Relaxed structures: HfVS3Se

In HfVS3Se, every Hf atom was replaced by Ti, Zr, Mo or Sn. Each began in the structure of HfVS3Se, and the atoms and the lattice relaxed within its symmetry.

HfVS3Se (Pm), spin-polarized, relaxed in rVV10:
{"group": "Pm", "cell": {"a": 5.888, "b": 3.512, "c": 6.122, "beta": 90.08}, "sites": [["Hf", "1a", 0.0168, 0, 0.0072], ["S", "1a", 0.2376, 0, 0.6483], ["S", "1a", 0.7643, 0, 0.3429], ["S", "1b", 0.2594, 0.5, 0.1792], ["Se", "1b", 0.7242, 0.5, 0.8187], ["V", "1b", 0.9977, 0.5, 0.5036]]}

TiVS3Se (Pm), spin-polarized, relaxed in rVV10:
{"group": "Pm", "cell": {"a": 5.876, "b": 3.379, "c": 5.882, "beta": 90.19}, "sites": [["S", "1a", 0.2412, 0, 0.6617], ["S", "1a", 0.7618, 0, 0.3366], ["S", "1b", 0.2519, 0.5, 0.1705], ["Se", "1b", 0.7287, 0.5, 0.8287], ["Ti", "1a", 0.0119, 0, 0.006], ["V", "1b", 0.0044, 0.5, 0.4965]]}

MoVS3Se (Pm), relaxed in r2SCAN+rVV10:
{"group": "Pm", "cell": {"a": 5.815, "b": 3.205, "c": 5.83, "beta": 90.13}, "sites": [["Mo", "1a", 0.0512, 0, 0.0155], ["S", "1a", 0.3413, 0, 0.7363], ["S", "1a", 0.666, 0, 0.2139], ["S", "1b", 0.1695, 0.5, 0.2846], ["Se", "1b", 0.8202, 0.5, 0.7491], ["V", "1b", 0.4518, 0.5, 0.0006]]}

MoVS3Se (Pm), relaxed in rVV10:
{"group": "Pm", "cell": {"a": 5.868, "b": 3.238, "c": 5.903, "beta": 90.23}, "sites": [["Mo", "1a", 0.0157, 0, 0.0514], ["S", "1a", 0.2151, 0, 0.6675], ["S", "1a", 0.7345, 0, 0.3417], ["S", "1b", 0.288, 0.5, 0.1699], ["Se", "1b", 0.7453, 0.5, 0.8191], ["V", "1b", 0.0014, 0.5, 0.4505]]}

SnVS3Se (Pm), spin-polarized, unstable to distortion according to a learned potential, relaxed in r2SCAN+rVV10:
{"group": "Pm", "cell": {"a": 5.804, "b": 3.502, "c": 6.341, "beta": 90.21}, "sites": [["S", "1a", 0.236, 0, 0.3425], ["S", "1a", 0.771, 0, 0.6462], ["S", "1b", 0.2463, 0.5, 0.8193], ["Se", "1b", 0.732, 0.5, 0.1936], ["Sn", "1a", 0.992, 0, 0.9923], ["V", "1b", 0.0227, 0.5, 0.5062]]}

SnVS3Se (Pm), spin-polarized, unstable to distortion according to a learned potential, relaxed in rVV10:
{"group": "Pm", "cell": {"a": 5.723, "b": 3.535, "c": 6.531, "beta": 91.67}, "sites": [["S", "1a", 0.2388, 0, 0.3496], ["S", "1a", 0.7685, 0, 0.6367], ["S", "1b", 0.2549, 0.5, 0.8113], ["Se", "1b", 0.723, 0.5, 0.2028], ["Sn", "1a", 0.9806, 0, 0.9893], ["V", "1b", 0.0342, 0.5, 0.5103]]}

MoVS3Se (Pm), held on the lattice of HfVS3Se, relaxed in r2SCAN+rVV10:
{"group": "Pm", "cell": {"a": 5.903, "b": 3.488, "c": 6.051, "beta": 90.22}, "sites": [["Mo", "1a", 0.0115, 0, 0.053], ["S", "1a", 0.197, 0, 0.6582], ["S", "1a", 0.7524, 0, 0.3484], ["S", "1b", 0.2662, 0.5, 0.159], ["Se", "1b", 0.7703, 0.5, 0.8341], ["V", "1b", 0.0026, 0.5, 0.4472]]}

MoVS3Se (Pm), held on the lattice of HfVS3Se, relaxed in rVV10:
{"group": "Pm", "cell": {"a": 5.887, "b": 3.512, "c": 6.122, "beta": 90.07}, "sites": [["Mo", "1a", 0.0138, 0, 0.0537], ["S", "1a", 0.2012, 0, 0.6597], ["S", "1a", 0.7471, 0, 0.3476], ["S", "1b", 0.273, 0.5, 0.1596], ["Se", "1b", 0.7628, 0.5, 0.8315], ["V", "1b", 0.002, 0.5, 0.4478]]}
